Relaxed structures: AlBN2

In AlBN2, every Al atom was replaced by Sc or In. Each began in the structure of AlBN2, and the atoms and the lattice relaxed within its symmetry.

AlBN2 (Amm2), unstable to distortion according to a learned potential, relaxed in rev-vdW-DF2 (VASP):
{"group": "Amm2", "cell": {"a": 2.789, "b": 6.117, "c": 4.992}, "sites": [["Al", "2a", 0, 0, 0.998], ["B", "2b", 0.5, 0, 0.4931], ["N", "2a", 0, 0, 0.6335], ["N", "2b", 0.5, 0, 0.2088]]}

ScBN2 (Amm2), unstable to distortion according to a learned potential, relaxed in rev-vdW-DF2 (VASP):
{"group": "Amm2", "cell": {"a": 2.878, "b": 4.702, "c": 5.74}, "sites": [["B", "2b", 0.5, 0, 0.4882], ["N", "2a", 0, 0, 0.6069], ["N", "2b", 0.5, 0, 0.2422], ["Sc", "2a", 0, 0, 0.9961]]}

InBN2 (Amm2), unstable to distortion according to a learned potential, relaxed in rev-vdW-DF2 (VASP):
{"group": "Amm2", "cell": {"a": 2.906, "b": 5.815, "c": 5.545}, "sites": [["B", "2b", 0.5, 0, 0.4916], ["In", "2a", 0, 0, 0.9873], ["N", "2a", 0, 0, 0.6133], ["N", "2b", 0.5, 0, 0.2411]]}

ScBN2 (Amm2), held on the lattice of AlBN2, relaxed in rev-vdW-DF2 (VASP):
{"group": "Amm2", "cell": {"a": 2.789, "b": 6.118, "c": 4.992}, "sites": [["B", "2b", 0.5, 0, 0.5014], ["N", "2a", 0, 0, 0.6116], ["N", "2b", 0.5, 0, 0.2284], ["Sc", "2a", 0, 0, 0.9919]]}
